Relaxed structures: PdPtSTe

One point defect at a time was put into PdPtSTe: Te vacancy; Pd-on-Pt antisite. The perfect cell has 32 atoms. Its lattice was held, and the atoms relaxed.

A neutral Te vacancy in PdPtSTe (Pmm2), 32-atom cell, relaxed in PBEsol (VASP):
{"group": "Fmm2", "cell": {"a": 14.78, "b": 14.82, "c": 12.895}, "sites": [["Pd", "8d", 0.1138, 0, 0.2654], ["Pd", "8d", 0.1302, 0, 0.7576], ["Pd", "16e", 0.1247, 0.2496, 0.2624], ["Pt", "8c", 0, 0.1168, 0.9818], ["Pt", "8c", 0, 0.1287, 0.4932], ["Pt", "16e", 0.2485, 0.1247, 0.4872], ["S", "4a", 0, 0, 0.3834], ["S", "4a", 0, 0, 0.8688], ["S", "8b", 0.25, 0.25, 0.3758], ["S", "8c", 0, 0.2464, 0.8798], ["S", "8d", 0.2441, 0, 0.3734], ["Te", "4a", 0, 0, 0.626], ["Te", "8b", 0.25, 0.25, 0.1241], ["Te", "8c", 0, 0.2385, 0.1242], ["Te", "8d", 0.2388, 0, 0.1243]]}

A neutral Pd-on-Pt antisite in PdPtSTe (Pmm2), 32-atom cell, relaxed in PBEsol (VASP):
{"group": "Fmm2", "cell": {"a": 14.78, "b": 14.82, "c": 12.895}, "sites": [["Pd", "4a", 0, 0, 0.1125], ["Pd", "16e", 0.1249, 0.125, 0.3857], ["Pd", "16e", 0.1252, 0.1257, 0.8858], ["Pt", "4a", 0, 0, 0.6143], ["Pt", "8b", 0.25, 0.25, 0.114], ["Pt", "8c", 0, 0.2499, 0.6141], ["Pt", "8d", 0.2491, 0, 0.6138], ["S", "8c", 0, 0.1249, 0.5014], ["S", "8c", 0, 0.1266, 0.0002], ["S", "16e", 0.2497, 0.1252, 0.5012], ["Te", "8c", 0, 0.1238, 0.249], ["Te", "8c", 0, 0.1253, 0.7498], ["Te", "16e", 0.25, 0.125, 0.2494]]}
